Crystal record: Hg8Ge (I4/mmm)

Hg8Ge was modelled from Au8Ge (I4/mmm) by replacing Au by Hg.

r2SCAN: meta-GGA DFT (our DFT code), gave the structure
PBEsol: plane-wave DFT (our DFT code), relaxed for itself
r2SCAN+rVV10+SOC: meta-GGA DFT (our DFT code), relaxed for itself
PET-MAD-S 1.6: machine-learned potential, relaxed for itself

Computing times, on virtual CPUs of a shared AMD EPYC server
Method | k-points | One run
r2SCAN (our DFT code) | 8×8×8 | 2 min on 1 CPU
PBEsol (our DFT code) | 8×8×8 | 64 s on 1 CPU
r2SCAN+rVV10+SOC (our DFT code) | 8×8×8 | 69 s on 4 CPUs
HSE06 (our DFT code) | 8×8×8 | 65 s on 16 CPUs
PET-MAD-S 1.6 | n/a | under 1 s on 1 CPU
One run is the wall time to compute the 9-atom cell from scratch, at fixed geometry with those k-points, plus any analysis of its bands, orbitals and charges, which differs between methods.

The cell's proportions changed by 52% as it relaxed. A machine-learned potential finds that this structure, once disturbed, distorts and gains at least 57 meV per atom. The density of states is a broadened average over interpolated bands, and can be 20% or more from the value at the Fermi level itself.

Property | r2SCAN | PBEsol | r2SCAN+rVV10+SOC | PET-MAD-S 1.6
Formation energy (eV/atom) | 0.140 | 0.076 | 0.114 | 0.150
Volume per atom (Å³) | 24.67 | 22.81 | 22.95 | 24.78
Density of states at E_F (states/eV per atom) | 0.40 | 0.40 | 0.39 | n/a
Highest phonon at Γ (cm⁻¹) | n/a | 86 | n/a | 72

It has no band gap in r2SCAN, and the states at the Fermi level are mainly Hg s and Hg p. It has none in HSE06 either. Local-orbital PBEsol in the program SIESTA disagrees on the volume per atom, giving 20.67 Å³.

At 0 K, r2SCAN finds a vibration that is very soft or unstable. In r2SCAN it is unstable against its elements.

The crystal is tetragonal (I4/mmm). Its primitive cell in fractional coordinates:
a, b, c = 8.301, 8.301, 8.301 Å; α, β, γ = 92.35°, 92.35°, 156.65°
Ge 0 0 0
Hg 0.3384 0.3384 0.6768
Hg 0.6616 0.6616 0.3232
Hg 0.3384 0.6616 0
Hg 0.6616 0.3384 0
Hg 0 0.3329 0.3329
Hg 0 0.6671 0.6671
Hg 0.3329 0 0.3329
Hg 0.6671 0 0.6671